Relaxed structures: WSiC2

Films of WSiC2 with (11-20) faces were cut to different thicknesses. Each has the bulk's composition, and bare surfaces. Indices refer to the conventional cell of the ordered crystal (P63mc). The in-plane lattice was held at the bulk's, and all atoms relaxed.

The (11-20) surface of WSiC2 (P63mc), 4.6 Å film, relaxed in PBEsol:
24
Lattice="11.1845 0 0 0 5.3446 0 0 0 16.086" pbc="T T F"
C 5.388 2.407 6.414
C 10.98 2.938 6.414
C 8.421 0.928 6.501
C 2.829 4.417 6.501
W 6.498 0.845 6.787
Si 9.264 2.499 6.76
Si 3.672 2.846 6.76
W 0.906 4.5 6.787
Si 8.998 0.012 8.043
C 10.88 0.312 8.043
C 2.772 1.749 8.043
W 0.658 2.082 8.043
W 6.251 3.263 8.043
C 8.365 3.596 8.043
C 5.288 5.033 8.043
Si 3.406 5.333 8.043
W 6.498 0.845 9.3
Si 9.264 2.499 9.326
Si 3.672 2.846 9.326
W 0.906 4.5 9.3
C 8.421 0.928 9.585
C 2.829 4.417 9.585
C 5.388 2.407 9.672
C 10.98 2.938 9.672

The (11-20) surface of WSiC2 (P63mc), 6.2 Å film, relaxed in PBEsol:
32
Lattice="11.1845 0 0 0 5.3446 0 0 0 17.629" pbc="T T F"
C 5.421 2.445 6.366
C 11.014 2.9 6.366
C 8.392 1.011 6.534
C 2.8 4.333 6.534
Si 9.298 2.547 6.725
Si 3.705 2.798 6.725
W 6.458 0.904 6.796
W 0.866 4.441 6.796
C 10.906 0.351 7.949
C 5.314 4.994 7.949
Si 9.011 0.061 7.989
C 2.852 1.736 7.984
C 8.445 3.608 7.984
Si 3.419 5.284 7.989
W 0.765 2.107 8.095
W 6.358 3.238 8.095
W 6.358 0.566 9.534
W 0.765 4.779 9.534
C 8.445 0.936 9.645
Si 3.419 2.612 9.64
Si 9.011 2.733 9.64
C 2.852 4.409 9.645
C 5.314 2.321 9.68
C 10.906 3.023 9.68
W 0.866 1.768 10.833
W 6.458 3.576 10.833
Si 3.705 0.125 10.904
Si 9.298 5.219 10.904
C 2.8 1.661 11.095
C 8.392 3.684 11.095
C 11.014 0.227 11.263
C 5.421 5.117 11.263

The (11-20) surface of WSiC2 (P63mc), 7.7 Å film, relaxed in PBEsol:
40
Lattice="11.1845 0 0 0 5.3446 0 0 0 19.172" pbc="T T F"
C 5.402 2.516 6.328
C 10.995 2.829 6.328
C 8.397 0.923 6.56
C 2.805 4.421 6.56
Si 9.29 2.466 6.742
Si 3.698 2.879 6.742
W 6.459 0.947 6.757
W 0.866 4.398 6.757
Si 3.472 0.021 8.01
C 10.986 0.235 8.032
C 2.863 1.792 7.998
W 0.74 2.056 7.984
W 6.333 3.289 7.984
C 8.456 3.553 7.998
C 5.394 5.109 8.032
Si 9.065 5.323 8.01
W 6.383 0.798 9.586
C 8.482 0.824 9.586
C 5.32 2.584 9.586
Si 8.966 2.65 9.586
Si 3.374 2.695 9.586
C 10.913 2.761 9.586
W 0.79 4.547 9.586
C 2.89 4.52 9.586
C 10.986 0.235 11.14
C 5.394 5.109 11.14
Si 3.472 0.021 11.162
C 2.863 1.792 11.174
W 0.74 2.056 11.188
W 6.333 3.289 11.188
C 8.456 3.553 11.174
Si 9.065 5.323 11.162
W 6.459 0.947 12.415
Si 9.29 2.466 12.43
Si 3.698 2.879 12.43
W 0.866 4.398 12.415
C 8.397 0.923 12.612
C 2.805 4.421 12.612
C 5.402 2.516 12.844
C 10.995 2.829 12.844
